Relaxed structures: GaAl3O6

In GaAl3O6, a fraction x of the Al atoms was replaced by In. Every composition used one cell of 10 atoms with 3 of these sites, and the atoms and the lattice relaxed.

GaAl3O6 (R3), relaxed in LDA (GPAW):
{"group": "R3", "cell": {"a": 4.813, "c": 13.053}, "sites": [["Al", "3a", 0, 0, 0.3494], ["Al", "3a", 0, 0, 0.6478], ["Al", "3a", 0, 0, 0.8529], ["Ga", "3a", 0, 0, 0.1429], ["O", "9b", 0.025, 0.6713, 0.9193], ["O", "9b", 0.0442, 0.36, 0.4163]]}

GaAl3O6 (R3), relaxed in vdW-DF-cx (SIESTA):
{"group": "R3", "cell": {"a": 4.872, "c": 13.14}, "sites": [["Al", "3a", 0, 0, 0.1457], ["Al", "3a", 0, 0, 0.3531], ["Al", "3a", 0, 0, 0.651], ["Ga", "3a", 0, 0, 0.8608], ["O", "9b", 0.005, 0.6919, 0.7468], ["O", "9b", 0.0172, 0.3072, 0.2497]]}

GaAl2InO6 (R3), relaxed in LDA (GPAW):
{"group": "R3", "cell": {"a": 5.005, "c": 13.325}, "sites": [["Al", "3a", 0, 0, 0.1484], ["Al", "3a", 0, 0, 0.3549], ["Ga", "3a", 0, 0, 0.8498], ["In", "3a", 0, 0, 0.6364], ["O", "9b", 0.0118, 0.6728, 0.4203], ["O", "9b", 0.0682, 0.3719, 0.9165]]}

GaAl2InO6 (R3), relaxed in vdW-DF-cx (SIESTA):
{"group": "R3", "cell": {"a": 5.087, "c": 13.431}, "sites": [["Al", "3a", 0, 0, 0.6438], ["Al", "3a", 0, 0, 0.853], ["Ga", "3a", 0, 0, 0.1485], ["In", "3a", 0, 0, 0.366], ["O", "9b", 0.0044, 0.6592, 0.9127], ["O", "9b", 0.0347, 0.2963, 0.7502]]}

GaAlIn2O6 (R3), relaxed in vdW-DF-cx (SIESTA):
{"group": "R3", "cell": {"a": 5.264, "c": 13.562}, "sites": [["Al", "3a", 0, 0, 0.3513], ["Ga", "3a", 0, 0, 0.8544], ["In", "3a", 0, 0, 0.1288], ["In", "3a", 0, 0, 0.6314], ["O", "9b", 0.0598, 0.7198, 0.4209], ["O", "9b", 0.0672, 0.3555, 0.9238]]}

GaIn3O6 (R3), relaxed in vdW-DF-cx (SIESTA):
{"group": "R3", "cell": {"a": 5.459, "c": 14.256}, "sites": [["Ga", "3a", 0, 0, 0.1465], ["In", "3a", 0, 0, 0.3641], ["In", "3a", 0, 0, 0.6403], ["In", "3a", 0, 0, 0.8598], ["O", "9b", 0.0075, 0.7201, 0.2458], ["O", "9b", 0.012, 0.3751, 0.4173]]}
